Relaxed structures: Bi2Se3

In Bi2Se3, every Se atom was replaced by S or Te. Each began in the structure of Bi2Se3, and the atoms and the lattice relaxed within its symmetry.

Bi2Se3 (P21/m), relaxed in r2SCAN (VASP):
{"group": "P2_1/m", "cell": {"a": 7.387, "b": 4.163, "c": 10.381, "beta": 90.35}, "sites": [["Bi", "2e", 0.0907, 0.25, 0.8523], ["Bi", "2e", 0.2511, 0.75, 0.5135], ["Se", "2e", 0.0701, 0.25, 0.3348], ["Se", "2e", 0.2395, 0.75, 0.0084], ["Se", "2e", 0.4136, 0.25, 0.6638]]}

Bi2Se3 (P21/m), relaxed in optB88-vdW (VASP):
{"group": "P2_1/m", "cell": {"a": 7.22, "b": 4.183, "c": 10.348, "beta": 92.1}, "sites": [["Bi", "2e", 0.0973, 0.25, 0.855], ["Bi", "2e", 0.2535, 0.75, 0.5194], ["Se", "2e", 0.0776, 0.25, 0.3331], ["Se", "2e", 0.2516, 0.75, 0.0171], ["Se", "2e", 0.4289, 0.25, 0.674]]}

Bi2Se3 (P21/m), relaxed in r2SCAN+D4 (VASP):
{"group": "P2_1/m", "cell": {"a": 7.228, "b": 4.143, "c": 10.274, "beta": 91.37}, "sites": [["Bi", "2e", 0.0946, 0.25, 0.8537], ["Bi", "2e", 0.2529, 0.75, 0.5152], ["Se", "2e", 0.0744, 0.25, 0.3338], ["Se", "2e", 0.2462, 0.75, 0.0134], ["Se", "2e", 0.4222, 0.25, 0.669]]}

Bi2S3 (P21/m), relaxed in r2SCAN (VASP):
{"group": "P2_1/m", "cell": {"a": 7.371, "b": 4.037, "c": 9.84, "beta": 92.19}, "sites": [["Bi", "2e", 0.1053, 0.25, 0.8574], ["Bi", "2e", 0.2527, 0.75, 0.5006], ["S", "2e", 0.0388, 0.25, 0.3354], ["S", "2e", 0.2184, 0.75, 0.0303], ["S", "2e", 0.4057, 0.25, 0.6503]]}

Bi2S3 (P21/m), relaxed in r2SCAN+D4 (VASP):
{"group": "P2_1/m", "cell": {"a": 7.144, "b": 4.02, "c": 9.813, "beta": 92.56}, "sites": [["Bi", "2e", 0.1061, 0.25, 0.8571], ["Bi", "2e", 0.254, 0.75, 0.5022], ["S", "2e", 0.051, 0.25, 0.3344], ["S", "2e", 0.2281, 0.75, 0.0275], ["S", "2e", 0.4136, 0.25, 0.6566]]}

Bi2Te3 (P21/m), relaxed in r2SCAN (VASP):
{"group": "P2_1/m", "cell": {"a": 7.744, "b": 4.405, "c": 11.065, "beta": 90.12}, "sites": [["Bi", "2e", 0.0854, 0.75, 0.149], ["Bi", "2e", 0.2484, 0.25, 0.4777], ["Te", "2e", 0.084, 0.75, 0.6679], ["Te", "2e", 0.251, 0.25, 0.9964], ["Te", "2e", 0.42, 0.75, 0.3285]]}

Bi2Te3 (P21/m), relaxed in PBEsol (GPAW):
{"group": "P2_1/m", "cell": {"a": 7.449, "b": 4.343, "c": 10.824, "beta": 90.86}, "sites": [["Bi", "2e", 0.0883, 0.25, 0.8518], ["Bi", "2e", 0.2506, 0.75, 0.5244], ["Te", "2e", 0.0938, 0.25, 0.3295], ["Te", "2e", 0.2641, 0.75, 0.0084], ["Te", "2e", 0.4328, 0.25, 0.6789]]}

Bi2Te3 (P21/m), relaxed in optB88-vdW (VASP):
{"group": "P2_1/m", "cell": {"a": 7.583, "b": 4.419, "c": 11.028, "beta": 91.12}, "sites": [["Bi", "2e", 0.0893, 0.25, 0.8529], ["Bi", "2e", 0.2507, 0.75, 0.5268], ["Te", "2e", 0.0915, 0.25, 0.3305], ["Te", "2e", 0.2629, 0.75, 0.0097], ["Te", "2e", 0.4326, 0.25, 0.6795]]}

Bi2Te3 (P21/m), relaxed in r2SCAN+D4 (VASP):
{"group": "P2_1/m", "cell": {"a": 7.607, "b": 4.382, "c": 10.964, "beta": 90.48}, "sites": [["Bi", "2e", 0.0873, 0.25, 0.8518], ["Bi", "2e", 0.2499, 0.75, 0.5235], ["Te", "2e", 0.088, 0.25, 0.3313], ["Te", "2e", 0.2573, 0.75, 0.0065], ["Te", "2e", 0.4263, 0.25, 0.6753]]}

Bi2S3 (P21/m), held on the lattice of Bi2Se3, relaxed in r2SCAN (VASP):
{"group": "P2_1/m", "cell": {"a": 7.386, "b": 4.163, "c": 10.381, "beta": 90.32}, "sites": [["Bi", "2e", 0.0869, 0.25, 0.8519], ["Bi", "2e", 0.2487, 0.75, 0.505], ["S", "2e", 0.0446, 0.25, 0.3363], ["S", "2e", 0.2122, 0.75, 0.0054], ["S", "2e", 0.3943, 0.25, 0.639]]}

Bi2S3 (P21/m), held on the lattice of Bi2Se3, relaxed in PBEsol (GPAW):
{"group": "P2_1/m", "cell": {"a": 7.208, "b": 4.118, "c": 10.202, "beta": 91.15}, "sites": [["Bi", "2e", 0.0906, 0.25, 0.8514], ["Bi", "2e", 0.2508, 0.75, 0.5001], ["S", "2e", 0.0501, 0.25, 0.3359], ["S", "2e", 0.2182, 0.75, 0.009], ["S", "2e", 0.3999, 0.25, 0.6428]]}

Bi2S3 (P21/m), held on the lattice of Bi2Se3, relaxed in r2SCAN+D4 (VASP):
{"group": "P2_1/m", "cell": {"a": 7.228, "b": 4.143, "c": 10.274, "beta": 91.37}, "sites": [["Bi", "2e", 0.0903, 0.25, 0.8529], ["Bi", "2e", 0.2511, 0.75, 0.503], ["S", "2e", 0.0493, 0.25, 0.3352], ["S", "2e", 0.2183, 0.75, 0.0103], ["S", "2e", 0.4018, 0.25, 0.6428]]}
